Orthorhombic Mn3Pd2Au from first principles

The starting structure is that of MnPd (Pm-3m), with 1/3 of the Pd replaced by Au in one ordered arrangement.

VASP relaxed the cell in PBEsol, with PBE PAW potentials (Mn_pv, Pd, Au), a 500 eV cutoff, Gaussian smearing of 0.1 eV. A copy was also relaxed with the machine-learned potential MACE-MPA-0.

Computing times, on virtual CPUs of a shared server
Method | k-points | One run
PBEsol (VASP) | 10×10×11 | 2.5 min on 12 CPUs
MACE-MPA-0 | n/a | under 1 s on 1 CPU
One run is the wall time to compute the 6-atom cell from scratch, at fixed geometry with those k-points, plus any analysis of its bands, orbitals and charges, which differs between methods.

The density of states is a broadened average over interpolated bands, and can be 20% or more from the value at the Fermi level itself. The formation energy's elemental references include antiferromagnetic fcc Mn. The spins were started parallel, and another order may lie lower.

The crystal is orthorhombic (Cmmm). Its primitive cell in JSON:
{"lattice_angstrom": [[2.0168, -6.0431, 0.0], [2.0168, 6.0431, 0.0], [0.0, 0.0, 3.6179]], "species": ["Mn", "Mn", "Mn", "Pd", "Pd", "Au"], "fractional": [[0.6689, 0.3311, 0.0], [0.0, 0.0, 0.0], [0.3311, 0.6689, 0.0], [0.8328, 0.1672, 0.5], [0.1672, 0.8328, 0.5], [0.5, 0.5, 0.5]]}

Property | Method and value
Formation energy (eV/atom) | PBEsol gives −0.027, MACE-MPA-0 gives −0.170
Spin moment per atom (μB) | PBEsol gives 2.10
Volume per atom (Å³) | PBEsol gives 14.70, MACE-MPA-0 gives 15.65
Bulk modulus (GPa) | MACE-MPA-0 gives 136
Density of states at E_F (states/eV per atom) | PBEsol gives 0.61

It has no band gap in PBEsol, and the states at the Fermi level are mainly Mn d.

At 0 K, MACE-MPA-0 finds no imaginary vibration in a supercell of 12 atoms.